Relaxed structures: Ga2AlAs3

One point defect at a time was put into Ga2AlAs3: As vacancy (next to 4 Ga); As interstitial. The perfect cell has 24 atoms. Its lattice was held, and the atoms relaxed.

A neutral As vacancy (next to 4 Ga) in Ga2AlAs3 (P3m1), 24-atom cell, spin-polarized, relaxed in PBEsol (VASP):
{"group": "P3m1", "cell": {"a": 8.018, "c": 9.813}, "sites": [["Al", "1c", "2/3", "1/3", 0.6761], ["Al", "3d", 0.1637, 0.3274, 0.6625], ["As", "1b", "1/3", "2/3", 0.7399], ["As", "1c", "2/3", "1/3", 0.4207], ["As", "3d", 0.0043, 0.5021, 0.0891], ["As", "3d", 0.1584, 0.3168, 0.4089], ["As", "3d", 0.329, 0.1645, 0.7579], ["Ga", "1a", 0, 0, 0.2724], ["Ga", "1b", "1/3", "2/3", 0.9947], ["Ga", "3d", 0.0056, 0.5028, 0.341], ["Ga", "3d", 0.3305, 0.1652, 0.0116]]}

A neutral As interstitial in Ga2AlAs3 (P3m1), 24-atom cell, spin-polarized, relaxed in PBEsol (VASP):
25
Lattice="8.0183 0 0 -4.0092 6.9441 0 0 0 9.8125" pbc="T T T"
Ga 3.864 0.036 -0.001
Ga 5.979 3.518 0.017
Ga 3.77 6.878 0.628
As 3.97 2.353 0.682
As 1.745 5.697 0.93
As -0.093 2.385 1
As -2.052 5.772 0.994
Ga 4.04 2.393 3.058
Ga 0.011 2.422 3.419
Ga -1.962 5.836 3.413
Ga 1.977 5.831 3.356
As 2.112 1.282 3.97
As 5.956 1.258 4.013
As 4.015 4.62 4.012
As 0.018 4.704 4.236
As 0.01 0.063 6.364
Al 2.17 1.311 6.392
Al 5.944 1.288 6.46
Al 4.038 4.59 6.458
Al 0.042 4.715 6.623
As 4.056 0.072 7.376
As -1.96 3.556 7.393
As 2.038 3.566 7.373
As 0.914 0.59 8.512
Ga 1.91 3.418 9.808
